Sc2SeSF2 (P4mm)

Sc2SeSF2 was modelled from YSF (P4/nmm) by replacing Y by Sc, then making a 1 + 1 superlattice of S and Se (100) planes.

How was it computed?
We optimised the atoms and lattice with plane-wave HSE06 in our DFT code, keeping the symmetry. We then ran the hybrid HISS+SOC (our DFT code) on the result. For comparison we relaxed it with r2SCAN (our DFT code).

Computing times, on virtual CPUs of a shared Intel Xeon server
Method | k-points | One run
HSE06 (our DFT code) | 8×8×4 | 2.2 min on 2 CPUs
HSE06 (VASP) | 5×5×3 | not given
r2SCAN (our DFT code) | 8×8×4 | 69 s on 1 CPU
mBJ (VASP) | 8×8×4 | not given
TASK (VASP) | 8×8×4 | not given
HISS+SOC (our DFT code) | 5×5×3 | 6.6 min on 2 CPUs
RPA@r2SCAN (VASP) | n/a | not given
One run is the wall time to compute the 6-atom cell from scratch, at fixed geometry with those k-points, plus any analysis of its bands, orbitals and charges, which differs between methods. Semilocal runs correct the energies, forces and stresses of HSE06 (VASP) and HISS+SOC (our DFT code) for a coarse k-mesh, and a single run's time leaves them out. The RPA's time for a cell covers about twenty starts of its program, on the primitive cell and several k-meshes, which count as one run.

The formation energy's elemental references include the S8 molecule. HISS is a doubly range-separated hybrid on PBE, with exact exchange only at middle range.

What does the calculation predict?
Property | HSE06 | r2SCAN | HISS+SOC
Band gap (eV) | 1.47 | 1.01 | 1.79
Formation energy (eV/atom) | −2.836 | −2.934 | n/a
Volume per atom (Å³) | 14.41 | 14.48 | n/a
Harmonic-mean electron mass (m_e) | 0.435 | 0.505 | 0.425
Harmonic-mean hole mass (m_e) | 0.47 | 0.51 | 0.46

In HSE06 the gap is direct; the valence edge is mainly Se p and S p; the conduction edge is mainly Sc d. PBEsol in our DFT code disagrees on the band gap, giving 0.45 eV. Local-orbital LDA in the program SIESTA disagrees on the band gap, giving 0.54 eV.

What is known of its stability?
At 0 K, the machine-learned potential PET-MAD-S 1.6 finds no imaginary vibration in a supercell of 48 atoms. The RPA's numerical error is about 5 meV per atom in a crystal with a clear gap and 15 in one without, or at times three times that, so it doesn't resolve smaller differences. In RPA@r2SCAN (VASP), at the HSE06 geometry, this crystal's formation energy from the elements is −2.877 eV/atom.

Where are the atoms?
Tetragonal, P4mm (No. 99), with a = 3.579 Å, c = 6.751 Å
F 2c (0, 1/2, 0.001)
Se 1a (0, 0, 0.634)
S 1b (1/2, 1/2, 0.356)
Sc 1a (0, 0, 0.221), 1b (1/2, 1/2, 0.786)